Relaxed structures: BaMgPH

Superlattices of BaMgPH and SrMgPH were built with (0001) interfaces. Each has n planes of Ba and then n of Sr, and n was varied. Indices refer to the conventional cell of the ordered crystal (P3m1). Each stands free: its atoms and lattice relaxed, so the two kinds of layer share one in-plane lattice. The two pure crystals are given unstrained, in the same structure.

BaMgPH (P3m1), relaxed in PBEsol (GPAW):
{"group": "P3m1", "cell": {"a": 4.416, "c": 4.812}, "sites": [["Ba", "1a", 0, 0, 0.0069], ["H", "1b", "1/3", "2/3", 0.0672], ["Mg", "1b", "1/3", "2/3", 0.4814], ["P", "1c", "2/3", "1/3", 0.5356]]}

BaSrMg2P2H2 (P3m1), 1 + 1 superlattice, relaxed in PBEsol (GPAW):
{"group": "P3m1", "cell": {"a": 4.365, "c": 9.321}, "sites": [["Ba", "1a", 0, 0, 0.5078], ["H", "1b", "1/3", "2/3", 0.0158], ["H", "1b", "1/3", "2/3", 0.5399], ["Mg", "1b", "1/3", "2/3", 0.2331], ["Mg", "1b", "1/3", "2/3", 0.7565], ["P", "1c", "2/3", "1/3", 0.2594], ["P", "1c", "2/3", "1/3", 0.7769], ["Sr", "1a", 0, 0, 0.0017]]}

BaSrMg2P2H2 (P3m1), 1 + 1 superlattice, relaxed in r2SCAN (VASP):
{"group": "P3m1", "cell": {"a": 4.354, "c": 9.824}, "sites": [["Ba", "1a", 0, 0, 0.5018], ["H", "1b", "1/3", "2/3", 0.0269], ["H", "1b", "1/3", "2/3", 0.5501], ["Mg", "1b", "1/3", "2/3", 0.2245], ["Mg", "1b", "1/3", "2/3", 0.7468], ["P", "1c", "2/3", "1/3", 0.264], ["P", "1c", "2/3", "1/3", 0.7809], ["Sr", "1a", 0, 0, 0.9961]]}

BaSrMg2P2H2 (P3m1), 2 + 2 superlattice, relaxed in HSE06 (VASP):
{"group": "P3m1", "cell": {"a": 4.353, "c": 19.513}, "sites": [["Ba", "1a", 0, 0, 0.4965], ["Ba", "1a", 0, 0, 0.7559], ["H", "1b", "1/3", "2/3", 0.0179], ["H", "1b", "1/3", "2/3", 0.2582], ["H", "1b", "1/3", "2/3", 0.5188], ["H", "1b", "1/3", "2/3", 0.7786], ["Mg", "1b", "1/3", "2/3", 0.1184], ["Mg", "1b", "1/3", "2/3", 0.3584], ["Mg", "1b", "1/3", "2/3", 0.6182], ["Mg", "1b", "1/3", "2/3", 0.8784], ["P", "1c", "2/3", "1/3", 0.1356], ["P", "1c", "2/3", "1/3", 0.3777], ["P", "1c", "2/3", "1/3", 0.6369], ["P", "1c", "2/3", "1/3", 0.8949], ["Sr", "1a", 0, 0, 0.003], ["Sr", "1a", 0, 0, 0.2437]]}

BaSrMg2P2H2 (P3m1), 2 + 2 superlattice, relaxed in PBEsol (GPAW):
{"group": "P3m1", "cell": {"a": 4.364, "c": 18.652}, "sites": [["Ba", "1a", 0, 0, 0.4988], ["Ba", "1a", 0, 0, 0.7589], ["H", "1b", "1/3", "2/3", 0.0136], ["H", "1b", "1/3", "2/3", 0.2529], ["H", "1b", "1/3", "2/3", 0.5142], ["H", "1b", "1/3", "2/3", 0.775], ["Mg", "1b", "1/3", "2/3", 0.1228], ["Mg", "1b", "1/3", "2/3", 0.3615], ["Mg", "1b", "1/3", "2/3", 0.6219], ["Mg", "1b", "1/3", "2/3", 0.8832], ["P", "1c", "2/3", "1/3", 0.1333], ["P", "1c", "2/3", "1/3", 0.3748], ["P", "1c", "2/3", "1/3", 0.6349], ["P", "1c", "2/3", "1/3", 0.8935], ["Sr", "1a", 0, 0, 0.0059], ["Sr", "1a", 0, 0, 0.2458]]}

BaSrMg2P2H2 (P3m1), 2 + 2 superlattice, relaxed in r2SCAN (VASP):
{"group": "P3m1", "cell": {"a": 4.354, "c": 19.659}, "sites": [["Ba", "1a", 0, 0, 0.4959], ["Ba", "1a", 0, 0, 0.7558], ["H", "1b", "1/3", "2/3", 0.0188], ["H", "1b", "1/3", "2/3", 0.2587], ["H", "1b", "1/3", "2/3", 0.5196], ["H", "1b", "1/3", "2/3", 0.78], ["Mg", "1b", "1/3", "2/3", 0.1179], ["Mg", "1b", "1/3", "2/3", 0.3574], ["Mg", "1b", "1/3", "2/3", 0.6176], ["Mg", "1b", "1/3", "2/3", 0.8784], ["P", "1c", "2/3", "1/3", 0.1356], ["P", "1c", "2/3", "1/3", 0.3772], ["P", "1c", "2/3", "1/3", 0.6369], ["P", "1c", "2/3", "1/3", 0.8954], ["Sr", "1a", 0, 0, 0.0029], ["Sr", "1a", 0, 0, 0.2431]]}

SrMgPH (P-6m2), relaxed in PBEsol (GPAW):
{"group": "P-6m2", "cell": {"a": 4.324, "c": 4.44}, "sites": [["H", "1a", 0, 0, 0], ["Mg", "1b", 0, 0, 0.5], ["P", "1d", "1/3", "2/3", 0.5], ["Sr", "1e", "2/3", "1/3", 0]]}

SrMgPH (P-6m2), relaxed in r2SCAN (VASP) (doubtful: the cell's symmetry or starting geometry may have kept it from a lower structure):
{"group": "P-6m2", "cell": {"a": 4.336, "c": 4.539}, "sites": [["H", "1a", 0, 0, 0], ["Mg", "1b", 0, 0, 0.5], ["P", "1d", "1/3", "2/3", 0.5], ["Sr", "1e", "2/3", "1/3", 0]]}
